Relaxed structures: SnSi5C6

A uniaxial stress strained SnSi5C6 along [1-100]. Positive strain is tensile. Indices refer to the conventional cell of the ordered crystal (R3). The atoms and the rest of the lattice relaxed, so that the only stress is the imposed one.

SnSi5C6 (R3), -0.75% uniaxial strain along [1-100], relaxed in PBE (GPAW):
12
Lattice="-1.577 2.7561 -5.2166 3.1539 -0.0004 -5.2167 -1.577 -2.7569 -5.217" pbc="T T T"
Si 0 -0.001 -15.633
C 0 0.002 -13.653
Sn 0 0.002 -10.445
C 0 0.003 -8.323
Si -1.559 -0.953 -7.816
Si 1.596 -0.886 -7.816
Si -0.038 1.837 -7.816
C -1.427 -1.031 -5.914
C 1.594 -0.739 -5.914
C -0.167 1.755 -5.914
Si -0.001 0 -5.258
C 0 0.003 -3.313

SnSi5C6 (R3), -1.5% uniaxial strain along [1-100], relaxed in PBE (GPAW):
12
Lattice="-1.5652 2.7601 -5.2199 3.13 -0.0008 -5.2202 -1.5652 -2.7618 -5.2208" pbc="T T T"
Si 0.001 -0.002 -15.643
C 0 0.004 -13.664
Sn 0 0.005 -10.448
C -0.001 0.007 -8.329
Si -1.548 -0.955 -7.821
Si 1.585 -0.889 -7.821
Si -0.037 1.839 -7.82
C -1.417 -1.038 -5.919
C 1.582 -0.745 -5.92
C -0.165 1.754 -5.919
Si -0.001 0 -5.262
C 0 0.006 -3.317

SnSi5C6 (R3), -2.25% uniaxial strain along [1-100], relaxed in PBE (GPAW):
12
Lattice="-1.5533 2.7642 -5.2233 3.106 -0.0011 -5.2237 -1.5533 -2.7665 -5.2245" pbc="T T T"
Si 0.001 -0.002 -15.653
C 0 0.006 -13.674
Sn 0 0.007 -10.452
C -0.001 0.01 -8.334
Si -1.538 -0.958 -7.825
Si 1.573 -0.892 -7.825
Si -0.036 1.842 -7.825
C -1.407 -1.044 -5.924
C 1.57 -0.751 -5.925
C -0.163 1.752 -5.924
Si -0.002 0 -5.265
C 0 0.009 -3.32

SnSi5C6 (R3), -2.25% uniaxial strain along [1-100], other dimensions held, relaxed in PBE (GPAW):
12
Lattice="-1.5531 2.752 -5.2132 3.1063 0 -5.2132 -1.5531 -2.752 -5.2132" pbc="T T T"
Si 0.002 0.001 -15.619
C 0 0.007 -13.646
Sn 0 0.008 -10.43
C -0.001 0.01 -8.317
Si -1.538 -0.952 -7.809
Si 1.574 -0.886 -7.809
Si -0.036 1.836 -7.809
C -1.407 -1.036 -5.912
C 1.571 -0.744 -5.914
C -0.164 1.747 -5.913
Si -0.001 0.001 -5.254
C 0 0.008 -3.315
